IrNi4 (I4/mmm)

IrNi4 was modelled from RhNi4 (I4/mmm) by replacing Rh by Ir.

Structure relaxed by PBEsol in the program VASP. Also run on that structure: the hybrid HSE06 (our DFT code).

Computing times, on virtual CPUs of a shared AMD EPYC server
Method | k-points | One run
PBEsol (VASP) | 14×14×14 | not given
r2SCAN+rVV10 (our DFT code) | 14×14×14 | 87 s on 1 CPU
TASK (VASP) | 14×14×14 | not given
HSE06 (our DFT code) | 11×11×11 | 45 s on 16 CPUs
HSE12s (our DFT code) | 11×11×11 | 52 s on 16 CPUs
PBEsol+DMFT (w2dynamics) | 16×16×16 | not given
One run is the wall time to compute the 5-atom cell from scratch, at fixed geometry with those k-points, plus any analysis of its bands, orbitals and charges, which differs between methods. DMFT's k-points and times are for primitive cells, which can have fewer atoms, and one run covers its bands and all the iterations of its loop.

In a related crystal, the magnetocrystalline anisotropy (positive for an easy axis) still moved with levels on about a quarter more k-points along each axis than its usual fine mesh. The anisotropy is the energy with the spins across an axis, as a mean over such directions, less that with them along it. Here that axis is the crystal's main axis of symmetry. It is the spin-orbit part alone, with no dipolar or shape energy, for a perfectly ordered crystal at 0 K, from the magnetic force theorem on a finer k-mesh than the one listed (in the first method, 24×24×24). In tests on 17 metals, PBEsol gave the measured sign for 16, but came within a factor of two for only 10. HSE06 tends to make a metal's bands too wide and its moments too large, so a GGA is often nearer to measurement. Bulk IrNi4 was computed with parallel spins. At its relaxed geometry under PBEsol, the lower of two antiparallel starts ends within 15 meV per magnetic atom, so the true order is left open. A review of the runs doubts the magnetocrystalline anisotropy (positive for an easy axis) from r2SCAN+rVV10 (our DFT code), as the result may have an error that comes from the set-up or the analysis.

Property | Method and value
Formation energy (eV/atom) | PBEsol gives 0.056
Spin moment per atom (μB) | PBEsol gives 0.35, HSE06 gives 0.83
Volume per atom (Å³) | PBEsol gives 11.24
Magnetocrystalline anisotropy (positive for an easy axis), in meV/atom | PBEsol gives 0.083

It has no band gap in PBEsol, and the states at the Fermi level are mainly Ni d. It has none in HSE06 or HSE12s either. Dynamical mean-field theory (PBEsol+DMFT in w2dynamics; U = 8.5 eV and J = 0.93 eV on Ni d) describes the paramagnet at 600 K. Such results depend on U and J. The paramagnet is a Fermi liquid. It has a mass enhancement of 2.0 and no large unscreened d moment.

At 0 K, PBEsol in our DFT code finds no imaginary vibration at the zone centre. In PBEsol it is unstable against its elements.

The crystal is tetragonal (I4/mmm). Its primitive cell in POSCAR format:
IrNi4
1.0
0 -2.5728 0
-2.5728 0 0
1.2864 -1.2864 -8.4937
Ni Ir
4 1
Direct
0.2028 0.7972 0.5944
0.7972 0.2028 0.4056
0.3944 0.6056 0.2111
0.6056 0.3944 0.7889
0 0 0